Relaxed structures: ScPb2TaO6

Hydrostatic pressure was applied to ScPb2TaO6. The atoms and the lattice relaxed at each pressure.

ScPb2TaO6 (Fm-3m), at 3 GPa, relaxed in HSE06 (VASP):
{"group": "Fm-3m", "cell": {"a": 8.085}, "sites": [["O", "24e", 0, 0, 0.2562], ["Pb", "8c", 0.25, 0.25, 0.25], ["Sc", "4a", 0, 0, 0], ["Ta", "4b", 0, 0, 0.5]]}

ScPb2TaO6 (Fm-3m), at 3 GPa, relaxed in PBEsol (GPAW):
{"group": "Fm-3m", "cell": {"a": 8.059}, "sites": [["O", "24e", 0, 0, 0.255], ["Pb", "8c", 0.25, 0.25, 0.25], ["Sc", "4a", 0, 0, 0], ["Ta", "4b", 0, 0, 0.5]]}

ScPb2TaO6 (Fm-3m), at 3 GPa, relaxed in r2SCAN (VASP):
{"group": "Fm-3m", "cell": {"a": 8.101}, "sites": [["O", "24e", 0, 0, 0.2559], ["Pb", "8c", 0.25, 0.25, 0.25], ["Sc", "4a", 0, 0, 0], ["Ta", "4b", 0, 0, 0.5]]}

ScPb2TaO6 (Fm-3m), at 6 GPa, relaxed in HSE06 (VASP):
{"group": "Fm-3m", "cell": {"a": 8.043}, "sites": [["O", "24e", 0, 0, 0.2558], ["Pb", "8c", 0.25, 0.25, 0.25], ["Sc", "4a", 0, 0, 0], ["Ta", "4b", 0, 0, 0.5]]}

ScPb2TaO6 (Fm-3m), at 6 GPa, relaxed in PBEsol (GPAW):
{"group": "Fm-3m", "cell": {"a": 8.017}, "sites": [["O", "24e", 0, 0, 0.2547], ["Pb", "8c", 0.25, 0.25, 0.25], ["Sc", "4a", 0, 0, 0], ["Ta", "4b", 0, 0, 0.5]]}

ScPb2TaO6 (Fm-3m), at 6 GPa, relaxed in r2SCAN (VASP):
{"group": "Fm-3m", "cell": {"a": 8.059}, "sites": [["O", "24e", 0, 0, 0.2556], ["Pb", "8c", 0.25, 0.25, 0.25], ["Sc", "4a", 0, 0, 0], ["Ta", "4b", 0, 0, 0.5]]}

ScPb2TaO6 (Fm-3m), at 12 GPa, relaxed in HSE06 (VASP):
{"group": "Fm-3m", "cell": {"a": 7.968}, "sites": [["O", "24e", 0, 0, 0.2552], ["Pb", "8c", 0.25, 0.25, 0.25], ["Sc", "4a", 0, 0, 0], ["Ta", "4b", 0, 0, 0.5]]}

ScPb2TaO6 (Fm-3m), at 12 GPa, relaxed in PBEsol (GPAW):
{"group": "Fm-3m", "cell": {"a": 7.941}, "sites": [["O", "24e", 0, 0, 0.2541], ["Pb", "8c", 0.25, 0.25, 0.25], ["Sc", "4a", 0, 0, 0], ["Ta", "4b", 0, 0, 0.5]]}

ScPb2TaO6 (Fm-3m), at 12 GPa, relaxed in r2SCAN (VASP):
{"group": "Fm-3m", "cell": {"a": 7.983}, "sites": [["O", "24e", 0, 0, 0.255], ["Pb", "8c", 0.25, 0.25, 0.25], ["Sc", "4a", 0, 0, 0], ["Ta", "4b", 0, 0, 0.5]]}
